Relaxed structures: La2Rh4CuSn3

One point defect at a time was put into La2Rh4CuSn3: Rh vacancy (site 1 of 3); Sn vacancy (4-fold site); Sn interstitial. The perfect cell has 30 atoms. Its lattice was held, and the atoms relaxed.

La2Rh4CuSn3 (P-4m2), relaxed in r2SCAN:
{"group": "P-4m2", "cell": {"a": 4.367, "c": 10.959}, "sites": [["Cu", "1c", 0.5, 0.5, 0.5], ["La", "2g", 0, 0.5, 0.7396], ["Rh", "1a", 0, 0, 0], ["Rh", "1b", 0.5, 0.5, 0], ["Rh", "2g", 0, 0.5, 0.368], ["Sn", "1d", 0, 0, 0.5], ["Sn", "2g", 0, 0.5, 0.1294]]}

La2Rh4CuSn3 (P-4m2), relaxed in PBEsol:
{"group": "P-4m2", "cell": {"a": 4.296, "c": 11.036}, "sites": [["Cu", "1c", 0.5, 0.5, 0.5], ["La", "2g", 0, 0.5, 0.7382], ["Rh", "1a", 0, 0, 0], ["Rh", "1b", 0.5, 0.5, 0], ["Rh", "2g", 0, 0.5, 0.3658], ["Sn", "1d", 0, 0, 0.5], ["Sn", "2g", 0, 0.5, 0.1304]]}

A neutral Rh vacancy (site 1 of 3) in La2Rh4CuSn3 (P-4m2), 30-atom cell, relaxed in r2SCAN:
{"group": "C222", "cell": {"a": 6.175, "b": 18.526, "c": 10.959}, "sites": [["Cu", "2c", 0, 0.5, 0.5], ["Cu", "4h", 0, 0.1582, 0.5], ["La", "4k", 0.25, 0.25, 0.7242], ["La", "8l", 0.2279, 0.4199, 0.2492], ["Rh", "2b", 0, 0.5, 0], ["Rh", "4g", 0, 0.1806, 0], ["Rh", "4g", 0, 0.3311, 0], ["Rh", "4k", 0.25, 0.25, 0.3886], ["Rh", "8l", 0.2398, 0.0781, 0.6505], ["Sn", "2d", 0, 0, 0.5], ["Sn", "4h", 0, 0.3472, 0.5], ["Sn", "4k", 0.25, 0.25, 0.1482], ["Sn", "8l", 0.2212, 0.0828, 0.8935]]}

A neutral Rh vacancy (site 1 of 3) in La2Rh4CuSn3 (P-4m2), 30-atom cell, relaxed in PBEsol:
{"group": "C222", "cell": {"a": 6.076, "b": 18.227, "c": 11.036}, "sites": [["Cu", "2c", 0, 0.5, 0.5], ["Cu", "4h", 0, 0.158, 0.5], ["La", "4k", 0.25, 0.25, 0.7233], ["La", "8l", 0.2244, 0.4202, 0.2513], ["Rh", "2b", 0, 0.5, 0], ["Rh", "4g", 0, 0.1815, 0], ["Rh", "4g", 0, 0.3323, 0], ["Rh", "4k", 0.25, 0.25, 0.3864], ["Rh", "8l", 0.2392, 0.0788, 0.6529], ["Sn", "2d", 0, 0, 0.5], ["Sn", "4h", 0, 0.3473, 0.5], ["Sn", "4k", 0.25, 0.25, 0.1493], ["Sn", "8l", 0.2151, 0.0813, 0.8932]]}

A neutral Sn vacancy (4-fold site) in La2Rh4CuSn3 (P-4m2), 30-atom cell, relaxed in r2SCAN:
{"group": "C222", "cell": {"a": 6.175, "b": 18.526, "c": 10.959}, "sites": [["Cu", "2c", 0, 0.5, 0.5], ["Cu", "4h", 0, 0.1677, 0.5], ["La", "4k", 0.25, 0.25, 0.7244], ["La", "8l", 0.2364, 0.0787, 0.2701], ["Rh", "2a", 0, 0, 0], ["Rh", "2b", 0, 0.5, 0], ["Rh", "4g", 0, 0.1661, 0], ["Rh", "4g", 0, 0.3327, 0], ["Rh", "4k", 0.25, 0.25, 0.3781], ["Rh", "8l", 0.1674, 0.0558, 0.6004], ["Sn", "4h", 0, 0.3476, 0.5], ["Sn", "4k", 0.25, 0.25, 0.1347], ["Sn", "8l", 0.247, 0.4161, 0.8645]]}

A neutral Sn vacancy (4-fold site) in La2Rh4CuSn3 (P-4m2), 30-atom cell, relaxed in PBEsol:
{"group": "C222", "cell": {"a": 6.076, "b": 18.227, "c": 11.036}, "sites": [["Cu", "2c", 0, 0.5, 0.5], ["Cu", "4h", 0, 0.1697, 0.5], ["La", "4k", 0.25, 0.25, 0.724], ["La", "8l", 0.2381, 0.0799, 0.2721], ["Rh", "2a", 0, 0, 0], ["Rh", "2b", 0, 0.5, 0], ["Rh", "4g", 0, 0.1645, 0], ["Rh", "4g", 0, 0.3343, 0], ["Rh", "4k", 0.25, 0.25, 0.373], ["Rh", "8l", 0.1658, 0.0564, 0.5997], ["Sn", "4h", 0, 0.3466, 0.5], ["Sn", "4k", 0.25, 0.25, 0.1331], ["Sn", "8l", 0.247, 0.4169, 0.8607]]}

A neutral Sn interstitial in La2Rh4CuSn3 (P-4m2), 30-atom cell, relaxed in r2SCAN:
31
Lattice="4.3666 4.3666 0 -4.3666 8.7332 0 0 0 10.9594" pbc="T T T"
Sn 2.165 8.72 0.921
Sn 2.23 4.268 1.411
Sn -2.268 8.805 1.411
La -0.019 6.537 2.548
La -0.159 2.282 2.653
La 0.122 10.791 2.653
Rh 2.165 8.72 3.479
Rh 1.986 4.512 4.009
Rh -2.023 8.562 4.009
Sn 4.348 4.353 5.147
Sn 2.165 2.17 5.216
Sn -0.302 4.426 5.333
Cu -2.173 6.329 5.254
Cu 2.135 6.744 5.254
Sn 0.264 8.647 5.333
Rh -0.074 2.147 6.666
Rh 0.037 10.927 6.666
Rh -0.019 6.537 6.893
La 2.085 4.841 7.718
La -2.122 8.232 7.718
Cu 2.165 2.17 7.941
La 2.165 8.72 8.198
Sn 0.05 2.111 9.34
Sn -0.087 10.962 9.34
Sn -0.019 6.537 9.529
Rh 2.165 2.17 10.839
Rh 0.129 4.287 10.785
Rh 2.245 6.379 10.774
Rh -2.282 6.694 10.774
Rh -0.166 8.786 10.785
Rh 4.348 4.353 10.864

A neutral Sn interstitial in La2Rh4CuSn3 (P-4m2), 30-atom cell, relaxed in PBEsol:
31
Lattice="4.2962 4.2962 0 -4.2962 8.5924 0 0 0 11.0356" pbc="T T T"
Sn 2.13 8.579 0.918
Sn 2.2 4.19 1.45
Sn -2.237 8.672 1.45
La -0.018 6.431 2.561
La -0.168 2.256 2.679
La 0.132 10.606 2.679
Rh 2.13 8.579 3.471
Rh 1.929 4.438 4.024
Rh -1.966 8.424 4.024
Sn 4.278 4.283 5.157
Sn 2.13 2.135 5.256
Cu -2.137 6.236 5.286
Cu 2.1 6.626 5.286
Sn -0.319 4.351 5.376
Sn 0.282 8.512 5.376
Rh -0.084 2.098 6.732
Rh 0.047 10.765 6.732
Rh -0.018 6.431 6.956
La 2.053 4.767 7.749
La -2.09 8.096 7.749
Cu 2.13 2.135 7.998
La 2.13 8.579 8.275
Sn 0.044 2.068 9.396
Sn -0.08 10.794 9.396
Sn -0.018 6.431 9.579
Rh 2.13 2.135 10.918
Rh 0.147 4.212 10.858
Rh 4.278 4.283 10.95
Rh 2.208 6.257 10.853
Rh -2.245 6.606 10.853
Rh -0.183 8.65 10.858
